Computed properties of HfRuTe (F-43m)

HfRuTe was modelled from ZrRuTe (F-43m) by replacing Zr by Hf.

r2SCAN: meta-GGA DFT (VASP), gave the structure
PBEsol: plane-wave DFT (Quantum ESPRESSO), relaxed for itself

Computing times, on virtual CPUs of a shared Intel Xeon server
Method | k-points | One run
r2SCAN (VASP) | 9×9×9 | not given
PBEsol (Quantum ESPRESSO) | 9×9×9 | 79 s on 1 CPU
TASK (GPAW) | 9×9×9 | not given
TASK (VASP) | 9×9×9 | not given
HSE06 (VASP) | 5×5×5 | not given
HSE12 (VASP) | 5×5×5 | not given
evGW0@r2SCAN (VASP) | 5×5×5 | not given
One run is the wall time to compute the 3-atom cell from scratch, at fixed geometry with those k-points, plus any analysis of its bands, orbitals and charges, which differs between methods.

Spin-orbit coupling is left out of the gap, though the crystal holds Te. A mobility here is the drift mobility that phonons alone allow, with no impurities, defects or alloy disorder; a Hall mobility can be 0.6 to 2 times that. It is from the Boltzmann equation at the r2SCAN geometry, with bands fitted to a separate HSE06 run and spin–orbit coupling added. The phonons and couplings are PBEsol's, as the program for them takes no meta-GGA. The phonons are adjusted to match the speeds of sound and zone-centre vibrations of r2SCAN (VASP), and PBEsol's permittivity is lowered by a rule tuned to measured ones. In tests with r2SCAN the mobility was 0.7 to 1.2 times the highest measured one for the purest crystals (Si, Ge, GaAs and InP). Across 33 crystals this ratio was typically 1.3, as it was with PBEsol, and between 0.8 and 5 in four cases out of five. A change of under about 10% can be numerical.

data_HfRuTe
_symmetry_space_group_name_H-M 'F-43m'
_symmetry_Int_Tables_number 216
_cell_length_a 6.255
_cell_length_b 6.255
_cell_length_c 6.255
_cell_angle_alpha 90
_cell_angle_beta 90
_cell_angle_gamma 90
loop_
_atom_site_label
_atom_site_fract_x
_atom_site_fract_y
_atom_site_fract_z
Hf1 0 0 0
Ru1 0.25 0.25 0.25
Te1 0 0 0.5

Property | r2SCAN | PBEsol
Band gap (eV) | 0.48 | 0.10
Formation energy (eV/atom) | −0.732 | −0.622
Volume per atom (Å³) | 20.40 | 20.27
Electron mobility at 300 K (mean over directions), in cm²/(V s) | 652 | n/a

In r2SCAN the gap is direct; the valence edge is mainly Hf d; the conduction edge is mainly Te s and Hf s. In VASP, PBEsol gives a band gap of 0.22 eV (while in Quantum ESPRESSO it gives 0.10 eV). The self-consistent evGW0@r2SCAN in the program VASP gives a band gap of 0.48 eV. The hybrid HSE12 in the program VASP disagrees on the band gap, giving 1.00 eV. TASK in the program GPAW disagrees on the band gap, giving 0.86 eV. G0W0@PBEsol in the program VASP has no result, as it needs a gap in the underlying bands, and they have none.

At 0 K, r2SCAN finds no imaginary vibration at the zone centre.